Relaxed structures: MoRu4Al3

In MoRu4Al3, every Ru atom was replaced by Co, Cu or Ir. Each began in the structure of MoRu4Al3, and the atoms and the lattice relaxed within its symmetry.

MoRu4Al3 (P4/mmm), relaxed in r2SCAN+rVV10 (our DFT code):
{"group": "P4/mmm", "cell": {"a": 4.246, "c": 6.015}, "sites": [["Al", "1b", 0, 0, 0.5], ["Al", "1c", 0.5, 0.5, 0], ["Al", "1d", 0.5, 0.5, 0.5], ["Mo", "1a", 0, 0, 0], ["Ru", "4i", 0, 0.5, 0.2515]]}

MoCo4Al3 (P4/mmm), spin-polarized, relaxed in r2SCAN (our DFT code):
{"group": "P4/mmm", "cell": {"a": 4.098, "c": 5.737}, "sites": [["Al", "1b", 0, 0, 0.5], ["Al", "1c", 0.5, 0.5, 0], ["Al", "1d", 0.5, 0.5, 0.5], ["Co", "4i", 0, 0.5, 0.2472], ["Mo", "1a", 0, 0, 0]]}

MoCo4Al3 (P4/mmm), spin-polarized, relaxed in PBEsol (our DFT code):
{"group": "P4/mmm", "cell": {"a": 4.081, "c": 5.706}, "sites": [["Al", "1b", 0, 0, 0.5], ["Al", "1c", 0.5, 0.5, 0], ["Al", "1d", 0.5, 0.5, 0.5], ["Co", "4i", 0, 0.5, 0.2478], ["Mo", "1a", 0, 0, 0]]}

MoCo4Al3 (P4/mmm), spin-polarized, relaxed in LDA (VASP):
{"group": "P4/mmm", "cell": {"a": 4.048, "c": 5.647}, "sites": [["Al", "1b", 0, 0, 0.5], ["Al", "1c", 0.5, 0.5, 0], ["Al", "1d", 0.5, 0.5, 0.5], ["Co", "4i", 0, 0.5, 0.2481], ["Mo", "1a", 0, 0, 0]]}

MoCo4Al3 (P4/mmm), spin-polarized, relaxed in r2SCAN+rVV10 (our DFT code):
{"group": "P4/mmm", "cell": {"a": 4.088, "c": 5.726}, "sites": [["Al", "1b", 0, 0, 0.5], ["Al", "1c", 0.5, 0.5, 0], ["Al", "1d", 0.5, 0.5, 0.5], ["Co", "4i", 0, 0.5, 0.2474], ["Mo", "1a", 0, 0, 0]]}

MoCo4Al3 (P4/mmm), spin-polarized, relaxed in HSE06 (our DFT code):
{"group": "P4/mmm", "cell": {"a": 4.116, "c": 5.762}, "sites": [["Al", "1b", 0, 0, 0.5], ["Al", "1c", 0.5, 0.5, 0], ["Al", "1d", 0.5, 0.5, 0.5], ["Co", "4i", 0, 0.5, 0.2466], ["Mo", "1a", 0, 0, 0]]}

MoCu4Al3 (P4/mmm), relaxed in PBEsol (our DFT code):
{"group": "P4/mmm", "cell": {"a": 3.926, "c": 6.743}, "sites": [["Al", "1b", 0, 0, 0.5], ["Al", "1c", 0.5, 0.5, 0], ["Al", "1d", 0.5, 0.5, 0.5], ["Cu", "4i", 0, 0.5, 0.2647], ["Mo", "1a", 0, 0, 0]]}

MoCu4Al3 (P4/mmm), relaxed in LDA (VASP):
{"group": "P4/mmm", "cell": {"a": 3.905, "c": 6.646}, "sites": [["Al", "1b", 0, 0, 0.5], ["Al", "1c", 0.5, 0.5, 0], ["Al", "1d", 0.5, 0.5, 0.5], ["Cu", "4i", 0, 0.5, 0.2652], ["Mo", "1a", 0, 0, 0]]}

MoCu4Al3 (P4/mmm), relaxed in r2SCAN+rVV10 (our DFT code):
{"group": "P4/mmm", "cell": {"a": 3.956, "c": 6.634}, "sites": [["Al", "1b", 0, 0, 0.5], ["Al", "1c", 0.5, 0.5, 0], ["Al", "1d", 0.5, 0.5, 0.5], ["Cu", "4i", 0, 0.5, 0.2662], ["Mo", "1a", 0, 0, 0]]}

MoCu4Al3 (P4/mmm), relaxed in HSE06 (our DFT code):
{"group": "P4/mmm", "cell": {"a": 3.971, "c": 6.749}, "sites": [["Al", "1b", 0, 0, 0.5], ["Al", "1c", 0.5, 0.5, 0], ["Al", "1d", 0.5, 0.5, 0.5], ["Cu", "4i", 0, 0.5, 0.2653], ["Mo", "1a", 0, 0, 0]]}

MoIr4Al3 (P4/mmm), relaxed in PBEsol (our DFT code):
{"group": "P4/mmm", "cell": {"a": 4.032, "c": 6.86}, "sites": [["Al", "1b", 0, 0, 0.5], ["Al", "1c", 0.5, 0.5, 0], ["Al", "1d", 0.5, 0.5, 0.5], ["Ir", "4i", 0, 0.5, 0.2567], ["Mo", "1a", 0, 0, 0]]}

MoIr4Al3 (P4/mmm), relaxed in LDA (VASP):
{"group": "P4/mmm", "cell": {"a": 4.018, "c": 6.827}, "sites": [["Al", "1b", 0, 0, 0.5], ["Al", "1c", 0.5, 0.5, 0], ["Al", "1d", 0.5, 0.5, 0.5], ["Ir", "4i", 0, 0.5, 0.257], ["Mo", "1a", 0, 0, 0]]}

MoIr4Al3 (P4/mmm), relaxed in r2SCAN+rVV10 (our DFT code):
{"group": "P4/mmm", "cell": {"a": 4.039, "c": 6.842}, "sites": [["Al", "1b", 0, 0, 0.5], ["Al", "1c", 0.5, 0.5, 0], ["Al", "1d", 0.5, 0.5, 0.5], ["Ir", "4i", 0, 0.5, 0.2582], ["Mo", "1a", 0, 0, 0]]}

MoIr4Al3 (P4/mmm), relaxed in HSE06 (our DFT code):
{"group": "P4/mmm", "cell": {"a": 4.036, "c": 6.837}, "sites": [["Al", "1b", 0, 0, 0.5], ["Al", "1c", 0.5, 0.5, 0], ["Al", "1d", 0.5, 0.5, 0.5], ["Ir", "4i", 0, 0.5, 0.2574], ["Mo", "1a", 0, 0, 0]]}

MoCu4Al3 (P4/mmm), held on the lattice of MoRu4Al3, spin-polarized, relaxed in r2SCAN (our DFT code):
{"group": "P4/mmm", "cell": {"a": 4.255, "c": 6.028}, "sites": [["Al", "1b", 0, 0, 0.5], ["Al", "1c", 0.5, 0.5, 0], ["Al", "1d", 0.5, 0.5, 0.5], ["Cu", "4i", 0, 0.5, 0.2641], ["Mo", "1a", 0, 0, 0]]}

MoCu4Al3 (P4/mmm), held on the lattice of MoRu4Al3, spin-polarized, relaxed in PBEsol (our DFT code):
{"group": "P4/mmm", "cell": {"a": 4.239, "c": 6.013}, "sites": [["Al", "1b", 0, 0, 0.5], ["Al", "1c", 0.5, 0.5, 0], ["Al", "1d", 0.5, 0.5, 0.5], ["Cu", "4i", 0, 0.5, 0.2635], ["Mo", "1a", 0, 0, 0]]}

MoCu4Al3 (P4/mmm), held on the lattice of MoRu4Al3, spin-polarized, relaxed in LDA (VASP):
{"group": "P4/mmm", "cell": {"a": 4.217, "c": 5.984}, "sites": [["Al", "1b", 0, 0, 0.5], ["Al", "1c", 0.5, 0.5, 0], ["Al", "1d", 0.5, 0.5, 0.5], ["Cu", "4i", 0, 0.5, 0.2638], ["Mo", "1a", 0, 0, 0]]}

MoCu4Al3 (P4/mmm), held on the lattice of MoRu4Al3, spin-polarized, relaxed in r2SCAN+rVV10 (our DFT code):
{"group": "P4/mmm", "cell": {"a": 4.246, "c": 6.015}, "sites": [["Al", "1b", 0, 0, 0.5], ["Al", "1c", 0.5, 0.5, 0], ["Al", "1d", 0.5, 0.5, 0.5], ["Cu", "4i", 0, 0.5, 0.2641], ["Mo", "1a", 0, 0, 0]]}

MoCu4Al3 (P4/mmm), held on the lattice of MoRu4Al3, spin-polarized, relaxed in HSE06 (our DFT code):
{"group": "P4/mmm", "cell": {"a": 4.237, "c": 5.998}, "sites": [["Al", "1b", 0, 0, 0.5], ["Al", "1c", 0.5, 0.5, 0], ["Al", "1d", 0.5, 0.5, 0.5], ["Cu", "4i", 0, 0.5, 0.264], ["Mo", "1a", 0, 0, 0]]}
